Relaxed structures: Hf3TiN4

In Hf3TiN4, every Ti atom was replaced by Cr or Zr. Each began in the structure of Hf3TiN4, and the atoms and the lattice relaxed within its symmetry.

Hf3TiN4 (Pm-3m), relaxed in PBE (Quantum ESPRESSO):
{"group": "Pm-3m", "cell": {"a": 4.486}, "sites": [["Hf", "3d", 0, 0, 0.5], ["N", "1a", 0, 0, 0], ["N", "3c", 0, 0.5, 0.5], ["Ti", "1b", 0.5, 0.5, 0.5]]}

Hf3TiN4 (Pm-3m), relaxed in revPBE (VASP):
{"group": "Pm-3m", "cell": {"a": 4.499}, "sites": [["Hf", "3d", 0, 0, 0.5], ["N", "1a", 0, 0, 0], ["N", "3c", 0, 0.5, 0.5], ["Ti", "1b", 0.5, 0.5, 0.5]]}

Hf3CrN4 (Pm-3m), spin-polarized, relaxed in r2SCAN (VASP):
{"group": "Pm-3m", "cell": {"a": 4.465}, "sites": [["Cr", "1b", 0.5, 0.5, 0.5], ["Hf", "3d", 0, 0, 0.5], ["N", "1a", 0, 0, 0], ["N", "3c", 0, 0.5, 0.5]]}

Hf3ZrN4 (Pm-3m), relaxed in PBE (Quantum ESPRESSO):
{"group": "Pm-3m", "cell": {"a": 4.555}, "sites": [["Hf", "3d", 0, 0, 0.5], ["N", "1a", 0, 0, 0], ["N", "3c", 0, 0.5, 0.5], ["Zr", "1b", 0.5, 0.5, 0.5]]}

Hf3ZrN4 (Pm-3m), relaxed in revPBE (VASP):
{"group": "Pm-3m", "cell": {"a": 4.568}, "sites": [["Hf", "3d", 0, 0, 0.5], ["N", "1a", 0, 0, 0], ["N", "3c", 0, 0.5, 0.5], ["Zr", "1b", 0.5, 0.5, 0.5]]}

Hf3CrN4 (Pm-3m), held on the lattice of Hf3TiN4, spin-polarized, relaxed in PBE (Quantum ESPRESSO):
{"group": "Pm-3m", "cell": {"a": 4.486}, "sites": [["Cr", "1b", 0.5, 0.5, 0.5], ["Hf", "3d", 0, 0, 0.5], ["N", "1a", 0, 0, 0], ["N", "3c", 0, 0.5, 0.5]]}

Hf3CrN4 (Pm-3m), held on the lattice of Hf3TiN4, spin-polarized, relaxed in r2SCAN (VASP):
{"group": "Pm-3m", "cell": {"a": 4.46}, "sites": [["Cr", "1b", 0.5, 0.5, 0.5], ["Hf", "3d", 0, 0, 0.5], ["N", "1a", 0, 0, 0], ["N", "3c", 0, 0.5, 0.5]]}
